Trigonal ZrPt3Se8 from first principles

ZrPt3Se8 was modelled from ZrSe2 (P-3m1) by replacing 75% of the Zr by Pt in an ordered pattern.

How was it computed?
The geometry is from PBE+D3(BJ) (420 eV cutoff) under symmetry constraints. Values from r2SCAN+D3(BJ) follow a separate relaxation.

Computing times, on virtual CPUs of a shared Intel Xeon (Granite Rapids) server
Method | k-points | One run
PBE+D3(BJ) | 5×5×5 | 1.8 min on 1 CPU
r2SCAN+D3(BJ) | 5×5×5 | 59 s on 1 CPU
One run is the wall time to compute the 12-atom cell from scratch, at fixed geometry with those k-points, plus any analysis of its bands, orbitals and charges, which differs between methods.

A machine-learned potential finds that this structure, once disturbed, distorts and gains at least 18 meV per atom. The density of states is a broadened average over interpolated bands, and can be 20% or more from the value at the Fermi level itself. Spin-orbit coupling is left out of the properties listed below, though the crystal holds Pt.

Where are the atoms?
The crystal is trigonal (P-3m1). Its primitive cell in fractional coordinates:
a, b, c = 5.383, 7.416, 7.416 Å; α, β, γ = 60°, 90°, 90°
Se 0.243 0.8333 0.8333
Se 0.2735 0.8511 0.3245
Se 0.2735 0.3245 0.8511
Se 0.2735 0.3245 0.3245
Se 0.7265 0.6755 0.1489
Se 0.7265 0.6755 0.6755
Se 0.757 0.1667 0.1667
Se 0.7265 0.1489 0.6755
Pt 0 0 0
Pt 0 0 0.5
Pt 0 0.5 0
Zr 0 0.5 0.5

What does the calculation predict?
Property | PBE+D3(BJ) | r2SCAN+D3(BJ)
Band gap (eV) | 0.00 | 0.35
Formation energy (eV/atom) | −0.527 | −0.644
Volume per atom (Å³) | 21.37 | 22.69
Bulk modulus (GPa) | 47 | n/a
Density of states within 0.4 eV of E_F (states/eV per atom) | 0.24 | n/a
Shear modulus (GPa) | 24 | n/a

It has no band gap in PBE+D3(BJ). The tight-binding model GFN1-xTB has no result, as its cell changes shape by over a third as it relaxes.